Computed properties of SrMg2Pt (R3m)

The starting structure is a calculated one from the Alexandria database (agm004068262).

Method
The geometry is from r2SCAN (our DFT code, 500 eV cutoff) under symmetry constraints. Values from PBEsol (our DFT code) follow a separate relaxation.

Computing times, on virtual CPUs of a shared AMD EPYC server
Method | k-points | One run
r2SCAN (our DFT code) | 10×10×10 | 71 s on 1 CPU
PBEsol (our DFT code) | 10×10×10 | 32 s on 1 CPU
v2-sregTM (VASP) | 10×10×10 | not given
r2SCAN+SOC (our DFT code) | 10×10×10 | 2.5 min on 1 CPU
HSE06 (our DFT code) | 8×8×8 | 56 s on 6 CPUs
One run is the wall time to compute the 4-atom cell from scratch, at fixed geometry with those k-points, plus any analysis of its bands, orbitals and charges, which differs between methods.

The plasma energy is the unscreened one, from the bands' slopes on the Fermi surface, which was sampled on a fine grid of its own, and not on the k-mesh. It is not the plasmon's energy, which is shifted by transitions between bands. Among metals that have been measured, Drude fits to optical data mostly come within 10% of such values for simple and noble metals. They are up to about 40% lower for transition metals and their compounds, and lower still for strongly correlated ones. The mean over directions is a root mean square. Spin-orbit coupling can matter with Pt: in tests on metals with 5d elements, it lowered the plasma energy by 5% typically and 17% at most. The resistivity is only the part that phonons cause in a perfect, ordered crystal, by the Boltzmann equation with harmonic phonons and no thermal expansion. In tests, half of 74 compounds measured 1.1 to 2 times r2SCAN's value, or 1.2 to 2.1 times PBEsol's, in part from their defects. A quarter measured more, carbides often several times as much, and a few about a third less than was computed. Spin-orbit coupling is left out, and can matter with Pt: in tests with Ta, W, Re, Ir and Pt, leaving it out put the resistivity 4 to 36% low. The mean over directions is the inverse of the mean conductivity, and is near a polycrystal's value.

Structure
The crystal is trigonal (R3m). Its primitive cell in extended XYZ format, in Å:
4
Lattice="4.6346 0 0 -2.3173 -4.0137 0 0 2.6758 -5.663" pbc="T T T"
Mg 0 0 -3.338
Mg 0 -2.676 -2.33
Sr 0 0 -0.001
Pt 2.317 -1.338 -2.489

Properties
Formation energy (eV/atom): r2SCAN gives −0.543, PBEsol gives −0.473
Volume per atom (Å³): r2SCAN gives 26.34, PBEsol gives 25.56
Resistivity from phonons at 300 K (mean over directions), in μΩ cm: r2SCAN gives 19.1, PBEsol gives 19.8
Drude plasma energy (mean over directions), in eV: r2SCAN gives 4.97, PBEsol gives 4.89

It has no band gap in r2SCAN. It has none in HSE06 either.

Stability
At 0 K, r2SCAN finds no imaginary vibration in a supercell of 256 atoms.